Relaxed structures: Ta2WMo6

A uniaxial stress strained Ta2WMo6 along [001]. Positive strain is tensile. Indices refer to the conventional cell of the ordered crystal (C2/m). The atoms and the rest of the lattice relaxed, so that the only stress is the imposed one.

Ta2WMo6 (C2/m), relaxed in PBEsol:
{"group": "C2/m", "cell": {"a": 13.055, "b": 4.461, "c": 5.248, "beta": 111.39}, "sites": [["Mo", "4i", 0.0546, 0.5, 0.7783], ["Mo", "4i", 0.1662, 0.5, 0.3294], ["Mo", "4i", 0.2225, 0, 0.1157], ["Ta", "4i", 0.1131, 0, 0.5591], ["W", "2a", 0, 0, 0]]}

Ta2WMo6 (C2/m), relaxed in HSE06:
{"group": "C2/m", "cell": {"a": 13.106, "b": 4.474, "c": 5.259, "beta": 111.4}, "sites": [["Mo", "4i", 0.054, 0.5, 0.7779], ["Mo", "4i", 0.1661, 0.5, 0.3282], ["Mo", "4i", 0.2228, 0, 0.1184], ["Ta", "4i", 0.1135, 0, 0.5603], ["W", "2a", 0, 0, 0]]}

Ta2WMo6 (C2/m), relaxed in HISS:
{"group": "C2/m", "cell": {"a": 13.104, "b": 4.464, "c": 5.244, "beta": 111.38}, "sites": [["Mo", "4i", 0.0537, 0.5, 0.7775], ["Mo", "4i", 0.166, 0.5, 0.3275], ["Mo", "4i", 0.2229, 0, 0.12], ["Ta", "4i", 0.1138, 0, 0.5614], ["W", "2a", 0, 0, 0]]}

Ta2WMo6 (C2/m), -2% uniaxial strain along [001], relaxed in r2SCAN:
{"group": "C2/m", "cell": {"a": 13.233, "b": 4.511, "c": 5.174, "beta": 111.19}, "sites": [["Mo", "4i", 0.0541, 0.5, 0.7774], ["Mo", "4i", 0.1662, 0.5, 0.329], ["Mo", "4i", 0.2226, 0, 0.1174], ["Ta", "4i", 0.1132, 0, 0.5602], ["W", "2a", 0, 0, 0]]}

Ta2WMo6 (C2/m), -2% uniaxial strain along [001], relaxed in PBEsol:
{"group": "C2/m", "cell": {"a": 13.137, "b": 4.483, "c": 5.143, "beta": 111.16}, "sites": [["Mo", "4i", 0.0544, 0.5, 0.7778], ["Mo", "4i", 0.1662, 0.5, 0.3294], ["Mo", "4i", 0.2227, 0, 0.1163], ["Ta", "4i", 0.1132, 0, 0.5599], ["W", "2a", 0, 0, 0]]}

Ta2WMo6 (C2/m), -2% uniaxial strain along [001], relaxed in HSE06:
{"group": "C2/m", "cell": {"a": 13.205, "b": 4.493, "c": 5.153, "beta": 111.19}, "sites": [["Mo", "4i", 0.0538, 0.5, 0.777], ["Mo", "4i", 0.1661, 0.5, 0.3281], ["Mo", "4i", 0.2227, 0, 0.1193], ["Ta", "4i", 0.1136, 0, 0.5616], ["W", "2a", 0, 0, 0]]}

Ta2WMo6 (C2/m), -1% uniaxial strain along [001], relaxed in r2SCAN:
{"group": "C2/m", "cell": {"a": 13.183, "b": 4.501, "c": 5.227, "beta": 111.29}, "sites": [["Mo", "4i", 0.0542, 0.5, 0.7778], ["Mo", "4i", 0.1662, 0.5, 0.329], ["Mo", "4i", 0.2226, 0, 0.117], ["Ta", "4i", 0.1132, 0, 0.5597], ["W", "2a", 0, 0, 0]]}

Ta2WMo6 (C2/m), -1% uniaxial strain along [001], relaxed in PBEsol:
{"group": "C2/m", "cell": {"a": 13.092, "b": 4.473, "c": 5.195, "beta": 111.28}, "sites": [["Mo", "4i", 0.0545, 0.5, 0.778], ["Mo", "4i", 0.1662, 0.5, 0.3294], ["Mo", "4i", 0.2226, 0, 0.116], ["Ta", "4i", 0.1132, 0, 0.5595], ["W", "2a", 0, 0, 0]]}

Ta2WMo6 (C2/m), -1% uniaxial strain along [001], relaxed in HSE06:
{"group": "C2/m", "cell": {"a": 13.155, "b": 4.484, "c": 5.206, "beta": 111.31}, "sites": [["Mo", "4i", 0.0539, 0.5, 0.7774], ["Mo", "4i", 0.1661, 0.5, 0.3282], ["Mo", "4i", 0.2227, 0, 0.1188], ["Ta", "4i", 0.1136, 0, 0.5609], ["W", "2a", 0, 0, 0]]}

Ta2WMo6 (C2/m), +1% uniaxial strain along [001], relaxed in r2SCAN:
{"group": "C2/m", "cell": {"a": 13.105, "b": 4.478, "c": 5.333, "beta": 111.47}, "sites": [["Mo", "4i", 0.0544, 0.5, 0.7784], ["Mo", "4i", 0.1661, 0.5, 0.329], ["Mo", "4i", 0.2226, 0, 0.1164], ["Ta", "4i", 0.1132, 0, 0.5588], ["W", "2a", 0, 0, 0]]}

Ta2WMo6 (C2/m), +1% uniaxial strain along [001], relaxed in PBEsol:
{"group": "C2/m", "cell": {"a": 13.022, "b": 4.449, "c": 5.3, "beta": 111.5}, "sites": [["Mo", "4i", 0.0547, 0.5, 0.7786], ["Mo", "4i", 0.1662, 0.5, 0.3293], ["Mo", "4i", 0.2225, 0, 0.1154], ["Ta", "4i", 0.1131, 0, 0.5587], ["W", "2a", 0, 0, 0]]}

Ta2WMo6 (C2/m), +1% uniaxial strain along [001], relaxed in HSE06:
{"group": "C2/m", "cell": {"a": 13.065, "b": 4.462, "c": 5.311, "beta": 111.45}, "sites": [["Mo", "4i", 0.0542, 0.5, 0.7784], ["Mo", "4i", 0.1661, 0.5, 0.3281], ["Mo", "4i", 0.2229, 0, 0.118], ["Ta", "4i", 0.1135, 0, 0.5597], ["W", "2a", 0, 0, 0]]}

Ta2WMo6 (C2/m), +2% uniaxial strain along [001], relaxed in r2SCAN:
{"group": "C2/m", "cell": {"a": 13.074, "b": 4.465, "c": 5.385, "beta": 111.54}, "sites": [["Mo", "4i", 0.0545, 0.5, 0.7788], ["Mo", "4i", 0.1662, 0.5, 0.3289], ["Mo", "4i", 0.2227, 0, 0.1162], ["Ta", "4i", 0.1131, 0, 0.5584], ["W", "2a", 0, 0, 0]]}

Ta2WMo6 (C2/m), +2% uniaxial strain along [001], relaxed in PBEsol:
{"group": "C2/m", "cell": {"a": 12.993, "b": 4.437, "c": 5.353, "beta": 111.6}, "sites": [["Mo", "4i", 0.0547, 0.5, 0.7788], ["Mo", "4i", 0.1662, 0.5, 0.3292], ["Mo", "4i", 0.2225, 0, 0.1152], ["Ta", "4i", 0.1131, 0, 0.5583], ["W", "2a", 0, 0, 0]]}

Ta2WMo6 (C2/m), +2% uniaxial strain along [001], relaxed in HSE06:
{"group": "C2/m", "cell": {"a": 13.029, "b": 4.449, "c": 5.364, "beta": 111.48}, "sites": [["Mo", "4i", 0.0543, 0.5, 0.7789], ["Mo", "4i", 0.1661, 0.5, 0.328], ["Mo", "4i", 0.2229, 0, 0.1177], ["Ta", "4i", 0.1134, 0, 0.5591], ["W", "2a", 0, 0, 0]]}

Ta2WMo6 (C2/m), +2% uniaxial strain along [001], relaxed in HISS:
{"group": "C2/m", "cell": {"a": 13.022, "b": 4.438, "c": 5.349, "beta": 111.44}, "sites": [["Mo", "4i", 0.054, 0.5, 0.7785], ["Mo", "4i", 0.166, 0.5, 0.3273], ["Mo", "4i", 0.223, 0, 0.119], ["Ta", "4i", 0.1137, 0, 0.5601], ["W", "2a", 0, 0, 0]]}

Ta2WMo6 (C2/m), +2% uniaxial strain along [001], other dimensions held, relaxed in r2SCAN:
{"group": "C2/m", "cell": {"a": 13.176, "b": 4.49, "c": 5.385, "beta": 111.77}, "sites": [["Mo", "4i", 0.0543, 0.5, 0.7786], ["Mo", "4i", 0.1662, 0.5, 0.3289], ["Mo", "4i", 0.2226, 0, 0.1165], ["Ta", "4i", 0.1132, 0, 0.5587], ["W", "2a", 0, 0, 0]]}

Ta2WMo6 (C2/m), +2% uniaxial strain along [001], other dimensions held, relaxed in PBEsol:
{"group": "C2/m", "cell": {"a": 13.09, "b": 4.461, "c": 5.353, "beta": 111.77}, "sites": [["Mo", "4i", 0.0546, 0.5, 0.7788], ["Mo", "4i", 0.1662, 0.5, 0.3292], ["Mo", "4i", 0.2225, 0, 0.1155], ["Ta", "4i", 0.1131, 0, 0.5586], ["W", "2a", 0, 0, 0]]}

Ta2WMo6 (C2/m), +2% uniaxial strain along [001], other dimensions held, relaxed in HSE06:
{"group": "C2/m", "cell": {"a": 13.141, "b": 4.474, "c": 5.363, "beta": 111.78}, "sites": [["Mo", "4i", 0.0541, 0.5, 0.7786], ["Mo", "4i", 0.1661, 0.5, 0.328], ["Mo", "4i", 0.2228, 0, 0.1182], ["Ta", "4i", 0.1135, 0, 0.5595], ["W", "2a", 0, 0, 0]]}
